In3Al2N4Sb (R3m)

In3Al2N4Sb was built from In3Al2As4Sb (R3m; itself made from InAs by substitution) by replacing As by N.

The geometry is from r2SCAN (our DFT code, 500 eV cutoff) under symmetry constraints. Values from the hybrid HSE06 (our DFT code) and PBEsol (our DFT code) follow a separate relaxation.

Computing times, on virtual CPUs of a shared AMD EPYC server
Method | k-points | One run
r2SCAN (our DFT code) | 10×10×10 | 3.9 min on 1 CPU
PBEsol (our DFT code) | 10×10×10 | 2 min on 1 CPU
r2SCAN+SOC (our DFT code) | 10×10×10 | 4.6 min on 2 CPUs
HSE06 (our DFT code) | 10×10×10 | 1.7 min on 16 CPUs
HSE03 (our DFT code) | 10×10×10 | 77 s on 16 CPUs
One run is the wall time to compute the 10-atom cell from scratch, at fixed geometry with those k-points, plus any analysis of its bands, orbitals and charges, which differs between methods.

An atom moved by 1.3 Å as the cell relaxed, so its bonds may not be those that it was built with. The cell's proportions changed by 28% as it relaxed. A machine-learned potential finds that this structure, once disturbed, distorts and gains at least 15 meV per atom. HSE06 tends to make a metal's bands too wide and its moments too large, so a GGA is often nearer to measurement. The density of states is a broadened average over interpolated bands, and can be 20% or more from the value at the Fermi level itself.

Property | r2SCAN | HSE06 | PBEsol
Formation energy (eV/atom) | −0.429 | −0.304 | −0.342
Volume per atom (Å³) | 16.50 | 16.35 | 16.09
Density of states at E_F (states/eV per atom) | 0.11 | 0.09 | 0.12
Highest phonon at Γ (cm⁻¹) | 766 | n/a | 737

It has no band gap in r2SCAN. It has none in HSE06 or HSE03 either. VdW-DF2 in the program VASP disagrees on the volume per atom, giving 18.29 Å³.

At 0 K, r2SCAN finds no imaginary vibration at the zone centre, though the machine-learned potential PET-MAD-S 1.6 finds almost no stiffness against one strain.

The crystal is trigonal (R3m). Its primitive cell in extended XYZ format, in Å:
10
Lattice="-3.2828 0 0 1.6414 -2.843 0 1.6414 0.9477 17.6839" pbc="T T T"
Al 0 0 14.457
Al -1.641 -0.948 5.301
N 0 0 0.411
N 1.641 -0.948 15.009
N 0 -1.895 5.832
N -1.641 -0.948 3.431
In 1.641 -0.948 17.213
In 0 -1.895 8.066
In 0 0 2.559
Sb 0 0 11.72